BaScLiSSe2 (Cmcm)

This crystal was modelled from BaScCuSSe2 (Cmcm) by replacing Cu by Li.

The geometry is from PBEsol (GPAW, 550 eV cutoff) under symmetry constraints. Single-point runs followed with the hybrid HSE06 (VASP). Values from the machine-learned potential SevenNet-0 follow a separate relaxation.

Computing times, on virtual CPUs of a shared Intel Xeon server
Method | k-points | One run
PBEsol (GPAW) | 7×7×3 | 3.4 min on 6 CPUs
r2SCAN (VASP) | 7×7×3 | not given
TASK (VASP) | 7×7×3 | not given
HSE06 (VASP) | 4×4×2 | not given
SevenNet-0 | n/a | under 1 s on 1 CPU
One run is the wall time to compute the 12-atom cell from scratch, at fixed geometry with those k-points, plus any analysis of its bands, orbitals and charges, which differs between methods.

The formation energy's elemental references include the S8 molecule.

Property | Method and value
Band gap (eV) | PBEsol gives 1.05, HSE06 gives 2.04
Formation energy (eV/atom) | PBEsol gives −1.828, SevenNet-0 gives −1.809
Volume per atom (Å³) | PBEsol gives 22.74, SevenNet-0 gives 23.87
Bulk modulus (GPa) | PBEsol gives 54, SevenNet-0 gives 46
Shear modulus (GPa) | PBEsol gives 35, SevenNet-0 gives 23
Debye temperature from elasticity (K) | PBEsol gives 319, SevenNet-0 gives 266

In PBEsol the gap is indirect; the valence edge is mainly Se p and S p; the conduction edge is mainly Sc d. The hybrid DD-r2SCANH in the program VASP has no result, as it needs a permittivity, and no sound one was reached.

At 0 K, PBEsol in the program VASP finds no imaginary vibration at the zone centre.

The crystal is orthorhombic (Cmcm). Its primitive cell in extended XYZ format, in Å:
12
Lattice="2.0315 -6.7802 0 2.0315 6.7802 0 0 0 9.9036" pbc="T T T"
S 2.032 5.949 2.476
S 2.032 -5.949 7.428
Sc 0 0 0
Sc 0 0 4.952
Li 2.032 0.338 2.476
Li 2.032 -0.338 7.428
Se 2.032 -1.774 5.438
Se 2.032 1.774 4.465
Se 2.032 1.774 0.487
Se 2.032 -1.774 9.417
Ba 2.032 -3.256 2.476
Ba 2.032 3.256 7.428